Relaxed structures: TiTe

One point defect at a time was put into TiTe: Te vacancy; N interstitial; C interstitial. The perfect cell has 36 atoms. Its lattice was held, and the atoms relaxed.

TiTe (I41md), relaxed in r2SCAN+SOC:
{"group": "I4_1md", "cell": {"a": 3.652, "c": 12.728}, "sites": [["Te", "4a", 0, 0, 0.5838], ["Ti", "4a", 0, 0, 0.9999]]}

A neutral Te vacancy in TiTe (I41md), 36-atom cell, relaxed in r2SCAN:
{"group": "Imm2", "cell": {"a": 10.955, "b": 10.955, "c": 12.731}, "sites": [["Te", "2b", 0, 0.5, 0.6672], ["Te", "4c", 0.1629, 0, 0.1625], ["Te", "4c", 0.173, 0.5, 0.4183], ["Te", "4d", 0, 0.1634, 0.6715], ["Te", "4d", 0, 0.3291, 0.9163], ["Te", "8e", 0.1655, 0.1662, 0.417], ["Te", "8e", 0.1663, 0.3331, 0.1674], ["Ti", "2a", 0, 0, 0.3315], ["Ti", "2b", 0, 0.5, 0.0809], ["Ti", "4c", 0.1664, 0.5, 0.8334], ["Ti", "4c", 0.1671, 0, 0.5833], ["Ti", "4d", 0, 0.1685, 0.0818], ["Ti", "4d", 0, 0.3368, 0.335], ["Ti", "8e", 0.1659, 0.3326, 0.5838], ["Ti", "8e", 0.1693, 0.1687, 0.8335]]}

A neutral Te vacancy in TiTe (I41md), 36-atom cell, relaxed in PBEsol:
{"group": "Imm2", "cell": {"a": 10.843, "b": 10.843, "c": 12.5}, "sites": [["Te", "2b", 0, 0.5, 0.667], ["Te", "4c", 0.1633, 0, 0.1626], ["Te", "4c", 0.1716, 0.5, 0.4184], ["Te", "4d", 0, 0.1632, 0.6706], ["Te", "4d", 0, 0.3304, 0.9158], ["Te", "8e", 0.1661, 0.1666, 0.4166], ["Te", "8e", 0.1663, 0.3329, 0.1674], ["Ti", "2a", 0, 0, 0.3321], ["Ti", "2b", 0, 0.5, 0.0815], ["Ti", "4c", 0.1668, 0.5, 0.8333], ["Ti", "4c", 0.1675, 0, 0.5829], ["Ti", "4d", 0, 0.1675, 0.0809], ["Ti", "4d", 0, 0.3364, 0.335], ["Ti", "8e", 0.1657, 0.3325, 0.5841], ["Ti", "8e", 0.1677, 0.1668, 0.8343]]}

A neutral Te vacancy in TiTe (I41md), 36-atom cell, relaxed in r2SCAN+SOC:
{"group": "Imm2", "cell": {"a": 10.956, "b": 10.956, "c": 12.728}, "sites": [["Te", "2b", 0, 0.5, 0.6671], ["Te", "4c", 0.163, 0, 0.1625], ["Te", "4c", 0.1729, 0.5, 0.4182], ["Te", "4d", 0, 0.1634, 0.6715], ["Te", "4d", 0, 0.3291, 0.9163], ["Te", "8e", 0.1656, 0.1661, 0.417], ["Te", "8e", 0.1663, 0.3331, 0.1674], ["Ti", "2a", 0, 0, 0.3315], ["Ti", "2b", 0, 0.5, 0.0809], ["Ti", "4c", 0.1664, 0.5, 0.8334], ["Ti", "4c", 0.1671, 0, 0.5833], ["Ti", "4d", 0, 0.1684, 0.0818], ["Ti", "4d", 0, 0.3367, 0.3349], ["Ti", "8e", 0.1659, 0.3326, 0.5838], ["Ti", "8e", 0.1693, 0.1687, 0.8335]]}

A neutral N interstitial in TiTe (I41md), 36-atom cell, relaxed in r2SCAN:
{"group": "Imm2", "cell": {"a": 10.955, "b": 10.955, "c": 12.731}, "sites": [["N", "2b", 0, 0.5, 0.1572], ["Te", "2a", 0, 0, 0.3349], ["Te", "2b", 0, 0.5, 0.5881], ["Te", "4c", 0.1651, 0, 0.084], ["Te", "4c", 0.1666, 0.5, 0.8355], ["Te", "4d", 0, 0.1658, 0.5853], ["Te", "4d", 0, 0.3245, 0.3399], ["Te", "8e", 0.1682, 0.1643, 0.8325], ["Te", "8e", 0.1744, 0.3231, 0.0802], ["Ti", "2a", 0, 0, 0.7501], ["Ti", "2b", 0, 0.5, 0.0092], ["Ti", "4c", 0.147, 0.5, 0.2439], ["Ti", "4c", 0.1687, 0, 0.5017], ["Ti", "4d", 0, 0.1672, 0.9975], ["Ti", "4d", 0, 0.3312, 0.7521], ["Ti", "8e", 0.1649, 0.3374, 0.5005], ["Ti", "8e", 0.1668, 0.1664, 0.2503]]}

A neutral N interstitial in TiTe (I41md), 36-atom cell, relaxed in PBEsol:
{"group": "Imm2", "cell": {"a": 10.843, "b": 10.843, "c": 12.5}, "sites": [["N", "2b", 0, 0.5, 0.1573], ["Te", "2a", 0, 0, 0.3345], ["Te", "2b", 0, 0.5, 0.5878], ["Te", "4c", 0.165, 0, 0.0838], ["Te", "4c", 0.1669, 0.5, 0.8346], ["Te", "4d", 0, 0.1659, 0.5851], ["Te", "4d", 0, 0.3245, 0.3398], ["Te", "8e", 0.1685, 0.1644, 0.8326], ["Te", "8e", 0.1737, 0.3249, 0.0802], ["Ti", "2a", 0, 0, 0.7504], ["Ti", "2b", 0, 0.5, 0.0061], ["Ti", "4c", 0.1489, 0.5, 0.2458], ["Ti", "4c", 0.1682, 0, 0.5015], ["Ti", "4d", 0, 0.1675, 0.998], ["Ti", "4d", 0, 0.3313, 0.7522], ["Ti", "8e", 0.1651, 0.3371, 0.5009], ["Ti", "8e", 0.1666, 0.1667, 0.2501]]}

A neutral N interstitial in TiTe (I41md), 36-atom cell, relaxed in r2SCAN+SOC:
{"group": "Imm2", "cell": {"a": 10.956, "b": 10.956, "c": 12.728}, "sites": [["N", "2b", 0, 0.5, 0.1571], ["Te", "2a", 0, 0, 0.3349], ["Te", "2b", 0, 0.5, 0.588], ["Te", "4c", 0.1651, 0, 0.0841], ["Te", "4c", 0.1666, 0.5, 0.8355], ["Te", "4d", 0, 0.1659, 0.5853], ["Te", "4d", 0, 0.3245, 0.3399], ["Te", "8e", 0.1682, 0.1643, 0.8325], ["Te", "8e", 0.1744, 0.3232, 0.0802], ["Ti", "2a", 0, 0, 0.75], ["Ti", "2b", 0, 0.5, 0.009], ["Ti", "4c", 0.1469, 0.5, 0.244], ["Ti", "4c", 0.1686, 0, 0.5016], ["Ti", "4d", 0, 0.1673, 0.9975], ["Ti", "4d", 0, 0.3311, 0.7521], ["Ti", "8e", 0.165, 0.3373, 0.5005], ["Ti", "8e", 0.1668, 0.1664, 0.2503]]}

A neutral C interstitial in TiTe (I41md), 36-atom cell, relaxed in r2SCAN:
{"group": "Imm2", "cell": {"a": 10.955, "b": 10.955, "c": 12.731}, "sites": [["C", "2b", 0, 0.5, 0.1557], ["Te", "2a", 0, 0, 0.3348], ["Te", "2b", 0, 0.5, 0.5863], ["Te", "4c", 0.1654, 0, 0.084], ["Te", "4c", 0.168, 0.5, 0.8336], ["Te", "4d", 0, 0.1656, 0.5851], ["Te", "4d", 0, 0.3256, 0.3398], ["Te", "8e", 0.1673, 0.1654, 0.8331], ["Te", "8e", 0.1716, 0.3261, 0.0817], ["Ti", "2a", 0, 0, 0.7502], ["Ti", "2b", 0, 0.5, 0.0034], ["Ti", "4c", 0.1512, 0.5, 0.2475], ["Ti", "4c", 0.1691, 0, 0.5013], ["Ti", "4d", 0, 0.1672, 0.9986], ["Ti", "4d", 0, 0.3322, 0.7509], ["Ti", "8e", 0.1657, 0.3362, 0.5007], ["Ti", "8e", 0.1663, 0.1666, 0.2499]]}

A neutral C interstitial in TiTe (I41md), 36-atom cell, relaxed in PBEsol:
{"group": "Imm2", "cell": {"a": 10.843, "b": 10.843, "c": 12.5}, "sites": [["C", "2b", 0, 0.5, 0.1549], ["Te", "2a", 0, 0, 0.3343], ["Te", "2b", 0, 0.5, 0.5859], ["Te", "4c", 0.1652, 0, 0.0837], ["Te", "4c", 0.1687, 0.5, 0.8321], ["Te", "4d", 0, 0.1655, 0.5851], ["Te", "4d", 0, 0.3259, 0.34], ["Te", "8e", 0.1676, 0.1657, 0.8333], ["Te", "8e", 0.1704, 0.3286, 0.0818], ["Ti", "2a", 0, 0, 0.7509], ["Ti", "2b", 0, 0.5, 0.9987], ["Ti", "4c", 0.153, 0.5, 0.25], ["Ti", "4c", 0.1688, 0, 0.501], ["Ti", "4d", 0, 0.1678, 0.9992], ["Ti", "4d", 0, 0.3324, 0.751], ["Ti", "8e", 0.1659, 0.1671, 0.2495], ["Ti", "8e", 0.1661, 0.3356, 0.5015]]}

A neutral C interstitial in TiTe (I41md), 36-atom cell, relaxed in r2SCAN+SOC:
{"group": "Imm2", "cell": {"a": 10.956, "b": 10.956, "c": 12.728}, "sites": [["C", "2b", 0, 0.5, 0.1559], ["Te", "2a", 0, 0, 0.3348], ["Te", "2b", 0, 0.5, 0.5864], ["Te", "4c", 0.1655, 0, 0.084], ["Te", "4c", 0.1679, 0.5, 0.8337], ["Te", "4d", 0, 0.1656, 0.5851], ["Te", "4d", 0, 0.3256, 0.3397], ["Te", "8e", 0.1673, 0.1654, 0.8331], ["Te", "8e", 0.1717, 0.326, 0.0816], ["Ti", "2a", 0, 0, 0.7501], ["Ti", "2b", 0, 0.5, 0.0036], ["Ti", "4c", 0.1511, 0.5, 0.2473], ["Ti", "4c", 0.1691, 0, 0.5013], ["Ti", "4d", 0, 0.1672, 0.9985], ["Ti", "4d", 0, 0.3321, 0.7509], ["Ti", "8e", 0.1656, 0.3362, 0.5007], ["Ti", "8e", 0.1663, 0.1665, 0.25]]}
